Hexagonal Ba3Mn2WO9 from first principles

The starting structure is that of Ba3Cr2WO9 (P63/mmc), with Cr replaced by Mn.

Method
VASP relaxed the atoms and the lattice in PBE+U, with PBE PAW potentials (O, Mn_pv, Ba_sv_GW, W_sv), a 520 eV cutoff, Gaussian smearing of 0.05 eV, U = 3.9 eV on Mn d, U = 6.2 eV on W d and 5×5×2 k-points along the computed cell's own vectors. r2SCAN was run once at that geometry, with no U, from the same starting spins. The spins are collinear and spin–orbit coupling is left out, so no moment has an orbital part. An atom's moment is the part within a sphere round it, so the atoms' moments needn't add up to the cell's. In a test, such moments on V to Ni lay typically 0.2 to 0.4 μB from measured ordered moments. In a test, a search of spin orders like the one below ended with antiparallel spins for three in four known antiferromagnets, and with parallel ones for seven in eight ferromagnets.

Computing times, on virtual CPUs of a shared Intel Xeon server
Method | k-points | Work | Runs | Total CPU time
PBE+U (VASP) | 5×5×2 | 1 cell of 30 atoms, relaxed | 5 | 7.3 h
r2SCAN (VASP) | 5×5×2 | 1 cell of 30 atoms, fixed geometry | 1 | 92 min
A total includes any relaxation, mostly from another method's geometry, and further runs for band edges, spin states, other properties or references, whose cells and meshes can differ.

A machine-learned potential finds that the relaxed structure, once disturbed, distorts and gains about 25 meV per atom or more. In a metal, r2SCAN tends to overstate moments. The PBE+U formation energy is against the pure elements, each relaxed by the same method but with no U on Mn or W. It includes the fitted corrections of Wang et al. (2021) that the Materials Project uses: −0.687 eV for each O, −1.668 eV for each Mn and −4.438 eV for each W. In a test on known compounds, such values lay typically 0.05 eV per atom from measured enthalpies, and over 0.18 in one case of ten. It doesn't show whether the crystal is stable against other compounds.

Structure
The crystal is hexagonal, P63/mmc (No. 194), with a = 5.808 Å, c = 14.434 Å. These and the sites are of the conventional cell, and the computed one has 30 atoms.

Element | Site | Position | Spin moment in PBE+U (μB) | Spin moment in r2SCAN (μB)
O | 6h | 0.5108, 0.0216, 1/4 | −0.13 | −0.04
O | 12k | 0.3184, 0.1592, 0.0777 | −0.01 | 0.02
Mn | 4f | 2/3, 1/3, 0.1594 | 4.06 | 3.82
Ba | 2b | 0, 0, 1/4 | 0.00 | 0.00
Ba | 4f | 1/3, 2/3, 0.1010 | 0.00 | 0.00
W | 2a | 0, 0, 0 | 0.10 | 0.09

Results
Property | Method and value
Net spin moment of the 30-atom cell | PBE+U gives 16.00 μB, r2SCAN gives 16.00 μB
Formation energy | PBE+U gives −2.632 eV/atom
Volume | PBE+U gives 14.06 Å³ per atom

In PBE+U the state given has parallel spins, and no gap or one of under 0.1 eV. Its spins started with sizes of 5 μB on Mn and 0.6 μB on W. The crystal was first relaxed from a start with parallel spins, and two other patterns of signs were then tried at that geometry. The first state is the one given. The nearest other had antiparallel spins that cancel, and lay 58 meV per atom of Mn above it. An order that wasn't tried may lie lower. The relaxation kept the symmetry of the atoms and their starting spins. Any distortions of under 0.02 Å were then averaged out.